Relaxed structures: FeCoPd

A uniaxial stress strained FeCoPd along [0001]. Positive strain is tensile. The atoms and the rest of the lattice relaxed, so that the only stress is the imposed one.

FeCoPd (P3m1), -2% uniaxial strain along [0001], spin-polarized, relaxed in PBEsol (VASP):
{"group": "P3m1", "cell": {"a": 2.655, "c": 6.05}, "sites": [["Co", "1c", "2/3", "1/3", 0.3506], ["Fe", "1a", 0, 0, 0.6507], ["Pd", "1b", "1/3", "2/3", 0.9987]]}

FeCoPd (P3m1), -1% uniaxial strain along [0001], spin-polarized, relaxed in PBEsol (VASP):
{"group": "P3m1", "cell": {"a": 2.643, "c": 6.112}, "sites": [["Co", "1c", "2/3", "1/3", 0.3497], ["Fe", "1a", 0, 0, 0.6515], ["Pd", "1b", "1/3", "2/3", 0.9988]]}

FeCoPd (P3m1), +1% uniaxial strain along [0001], spin-polarized, relaxed in PBEsol (VASP):
{"group": "P3m1", "cell": {"a": 2.621, "c": 6.235}, "sites": [["Co", "1c", "2/3", "1/3", 0.3477], ["Fe", "1a", 0, 0, 0.6531], ["Pd", "1b", "1/3", "2/3", 0.9992]]}

FeCoPd (P3m1), +2% uniaxial strain along [0001], spin-polarized, relaxed in PBEsol (VASP):
{"group": "P3m1", "cell": {"a": 2.612, "c": 6.297}, "sites": [["Co", "1c", "2/3", "1/3", 0.3468], ["Fe", "1a", 0, 0, 0.6539], ["Pd", "1b", "1/3", "2/3", 0.9994]]}

FeCoPd (P3m1), +2% uniaxial strain along [0001], other dimensions held, spin-polarized, relaxed in PBEsol (VASP):
{"group": "P3m1", "cell": {"a": 2.632, "c": 6.297}, "sites": [["Co", "1c", "2/3", "1/3", 0.3476], ["Fe", "1a", 0, 0, 0.6533], ["Pd", "1b", "1/3", "2/3", 0.9991]]}
